Relaxed structures: Fe13Ga3

Hydrostatic pressure was applied to Fe13Ga3. The atoms and the lattice relaxed at each pressure.

Fe13Ga3 (Amm2), at 2.5 GPa, spin-polarized, relaxed in r2SCAN (VASP):
{"group": "Amm2", "cell": {"a": 8.142, "b": 5.671, "c": 8.246}, "sites": [["Fe", "2a", 0, 0, 0.0021], ["Fe", "2a", 0, 0, 0.5144], ["Fe", "2b", 0.5, 0, 0.9769], ["Fe", "4c", 0.2525, 0, 0.2529], ["Fe", "4d", 0, 0.2344, 0.2583], ["Fe", "4e", 0.5, 0.2472, 0.2203], ["Fe", "8f", 0.2477, 0.2493, 0.0059], ["Ga", "2b", 0.5, 0, 0.4667], ["Ga", "4c", 0.2451, 0, 0.7585]]}

Fe13Ga3 (Amm2), at 2.5 GPa, spin-polarized, relaxed in PBEsol (VASP):
{"group": "Amm2", "cell": {"a": 7.987, "b": 5.597, "c": 8.021}, "sites": [["Fe", "2a", 0, 0, 0.5095], ["Fe", "2a", 0, 0, 0.9993], ["Fe", "2b", 0.5, 0, 0.9848], ["Fe", "4c", 0.2515, 0, 0.2519], ["Fe", "4d", 0, 0.2357, 0.2542], ["Fe", "4e", 0.5, 0.2476, 0.7269], ["Fe", "8f", 0.2473, 0.2487, 0.0048], ["Ga", "2b", 0.5, 0, 0.4727], ["Ga", "4c", 0.2447, 0, 0.7561]]}

Fe13Ga3 (Amm2), at 5 GPa, spin-polarized, relaxed in r2SCAN (VASP):
{"group": "Amm2", "cell": {"a": 8.102, "b": 5.651, "c": 8.204}, "sites": [["Fe", "2a", 0, 0, 0.0021], ["Fe", "2a", 0, 0, 0.5143], ["Fe", "2b", 0.5, 0, 0.9766], ["Fe", "4c", 0.2525, 0, 0.2531], ["Fe", "4d", 0, 0.2346, 0.2582], ["Fe", "4e", 0.5, 0.2472, 0.2203], ["Fe", "8f", 0.2479, 0.2492, 0.006], ["Ga", "2b", 0.5, 0, 0.4669], ["Ga", "4c", 0.2452, 0, 0.7584]]}

Fe13Ga3 (Amm2), at 5 GPa, spin-polarized, relaxed in PBEsol (VASP):
{"group": "Amm2", "cell": {"a": 7.948, "b": 5.583, "c": 7.975}, "sites": [["Fe", "2a", 0, 0, 0.5092], ["Fe", "2a", 0, 0, 0.999], ["Fe", "2b", 0.5, 0, 0.9856], ["Fe", "4c", 0.2517, 0, 0.2517], ["Fe", "4d", 0, 0.2358, 0.2539], ["Fe", "4e", 0.5, 0.2472, 0.728], ["Fe", "8f", 0.2473, 0.2488, 0.0044], ["Ga", "2b", 0.5, 0, 0.4736], ["Ga", "4c", 0.2447, 0, 0.7558]]}

Fe13Ga3 (Amm2), at 10 GPa, spin-polarized, relaxed in r2SCAN (VASP):
{"group": "Amm2", "cell": {"a": 8.018, "b": 5.626, "c": 8.12}, "sites": [["Fe", "2a", 0, 0, 0.0017], ["Fe", "2a", 0, 0, 0.5141], ["Fe", "2b", 0.5, 0, 0.9765], ["Fe", "4c", 0.2524, 0, 0.2533], ["Fe", "4d", 0, 0.2349, 0.2579], ["Fe", "4e", 0.5, 0.2475, 0.2204], ["Fe", "8f", 0.2483, 0.2489, 0.0062], ["Ga", "2b", 0.5, 0, 0.4674], ["Ga", "4c", 0.2453, 0, 0.7581]]}

Fe13Ga3 (Amm2), at 10 GPa, spin-polarized, relaxed in PBEsol (VASP):
{"group": "Amm2", "cell": {"a": 7.883, "b": 5.548, "c": 7.901}, "sites": [["Fe", "2a", 0, 0, 0.5091], ["Fe", "2a", 0, 0, 0.9989], ["Fe", "2b", 0.5, 0, 0.9861], ["Fe", "4c", 0.2519, 0, 0.2513], ["Fe", "4d", 0, 0.2359, 0.2538], ["Fe", "4e", 0.5, 0.2472, 0.7292], ["Fe", "8f", 0.2473, 0.2491, 0.0038], ["Ga", "2b", 0.5, 0, 0.475], ["Ga", "4c", 0.2447, 0, 0.7553]]}
